Ga2GeSe5 (Cmcm)

Ga2GeSe5 was modelled from Ga2GeO5 (Cmcm) by replacing O by Se.

Method
We optimised the atoms and lattice with plane-wave r2SCAN in VASP, keeping the symmetry. For comparison we relaxed it with PBEsol (VASP) and the machine-learned potential SevenNet-l3i5.

Computing times, on virtual CPUs of a shared Intel Xeon server
Method | k-points | One run
r2SCAN (VASP) | 6×6×2 | not given
PBEsol (VASP) | 6×6×2 | not given
r2SCAN+D3(BJ) (GPAW) | 6×6×2 | 37 min on 8 CPUs
TASK (VASP) | 6×6×2 | not given
HSE06 (VASP) | 3×3×1 | not given
SevenNet-l3i5 | n/a | under 1 s on 1 CPU
One run is the wall time to compute the 16-atom cell from scratch, at fixed geometry with those k-points, plus any analysis of its bands, orbitals and charges, which differs between methods.

An atom moved by 1.0 Å as the cell relaxed, so its bonds may not be those that it was built with. The cell's proportions changed by 36% as it relaxed. A machine-learned potential finds that this structure, once disturbed, distorts and gains at least 54 meV per atom. Optical values are for the mean permittivity over polarisations, from direct transitions, broadened by 0.1 eV or more, and lack excitons, local fields and phonons. They have a k-mesh of their own (8×8×4), which can leave them a few per cent off. Free electrons have Gaussian fillings of 0.2 eV here, and an assumed damping of 0.1 eV. In tests on known metals, the reflectance of orange or red light was typically 5 points off, but up to 30 in coloured ones such as copper and gold. In tests on known crystals, the index and extinction at 193 nm were typically 0.1 off, and at times 0.6. A review of the runs doubts the reflectance at 589 nm, refractive index at 589 nm and extinction coefficient at 193 nm from r2SCAN (VASP), as the k-mesh, or the interpolation on it, may be too coarse.

Structure
The crystal is orthorhombic (Cmcm). Its primitive cell in POSCAR format:
Ga2GeSe5
1.0
2.9062 -6.9262 0
2.9062 6.9262 0
0 0 11.0308
Se Ga Ge
10 4 2
Direct
0.691 0.309 0.25
0.309 0.691 0.75
0.0241 0.9759 0.623
0.9759 0.0241 0.377
0.9759 0.0241 0.123
0.0241 0.9759 0.877
0.6993 0.3007 0.5835
0.3007 0.6993 0.4165
0.3007 0.6993 0.0835
0.6993 0.3007 0.9165
0.8066 0.1934 0.0871
0.1934 0.8066 0.9129
0.1934 0.8066 0.5871
0.8066 0.1934 0.4129
0.1776 0.8224 0.25
0.8224 0.1776 0.75

Stability
At 0 K, SevenNet-l3i5 finds it unstable, with imaginary vibration at the zone centre (down to 132i cm⁻¹).

Properties
Property | r2SCAN | PBEsol | SevenNet-l3i5
Formation energy (eV/atom) | −0.313 | −0.267 | −0.320
Volume per atom (Å³) | 27.75 | 26.40 | 29.41
Reflectance at 589 nm (%) | 26.2 | 36.8 | n/a
Refractive index at 589 nm | 2.93 | 3.41 | n/a
Extinction coefficient at 193 nm | 1.69 | 1.68 | n/a

It has no band gap in r2SCAN.